Crystal record: NbRhZn (I4mm)

This crystal was derived from NbRhAu (I4mm) by replacing Au by Zn.

How was it computed?
The geometry is from r2SCAN (our DFT code, 500 eV cutoff) under symmetry constraints. Values from PBEsol (our DFT code) follow a separate relaxation.

Computing times, on virtual CPUs of a shared AMD EPYC server
Method | k-points | One run
r2SCAN (our DFT code) | 12×12×12 | 45 s on 1 CPU
r2SCAN (VASP) | 12×12×12 | not given
PBEsol (our DFT code) | 12×12×12 | 36 s on 1 CPU
revTPSS (VASP) | 12×12×12 | not given
OFR2 (VASP) | 12×12×12 | not given
HSE06 (our DFT code) | 10×10×10 | 38 s on 4 CPUs
One run is the wall time to compute the 3-atom cell from scratch, at fixed geometry with those k-points, plus any analysis of its bands, orbitals and charges, which differs between methods.

A machine-learned potential finds that this structure, once disturbed, distorts and gains at least 30 meV per atom. The plasma energy is the unscreened one, from the bands' slopes on the Fermi surface, which was sampled on a fine grid of its own, and not on the k-mesh. It is not the plasmon's energy, which is shifted by transitions between bands. Among metals that have been measured, Drude fits to optical data mostly come within 10% of such values for simple and noble metals. They are up to about 40% lower for transition metals and their compounds, and lower still for strongly correlated ones. The mean over directions is a root mean square. The product ρλ of resistivity and mean free path follows from the Fermi surface alone, which was sampled on a fine grid of its own, and not on the k-mesh. It assumes one mean free path λ for all electrons, and gives neither ρ nor λ by itself. The smaller it is, the less resistivity a thin film's or wire's surfaces add. As a guide to real films it is rough: among metals that have been measured, fits to resistivity against thickness match it for some, and are larger for most, at times tenfold. The mean over directions is a harmonic one.

Where are the atoms?
The crystal is tetragonal (I4mm). Its primitive cell in fractional coordinates:
a, b, c = 3.155, 3.155, 5.055 Å; α, β, γ = 108.19°, 71.81°, 90°
Nb 0.0068 0.9932 0.9864
Rh 0.3427 0.6573 0.3145
Zn 0.6867 0.3133 0.6266

What does the calculation predict?
Formation energy (eV/atom): r2SCAN gives −0.332, PBEsol gives −0.299
Volume per atom (Å³): r2SCAN gives 15.05, PBEsol gives 14.78
Drude plasma energy (mean over directions), in eV: r2SCAN gives 3.37, PBEsol gives 3.52
Resistivity times mean free path, ρλ (mean over directions), in 10⁻¹⁶ Ω m²: r2SCAN gives 15.4, PBEsol gives 14.2

It has no band gap in r2SCAN, and the states at the Fermi level are mainly Nb d and Rh d. It has none in HSE06 either.

What is known of its stability?
At 0 K, the machine-learned potential PET-OMat-S finds it unstable against strain.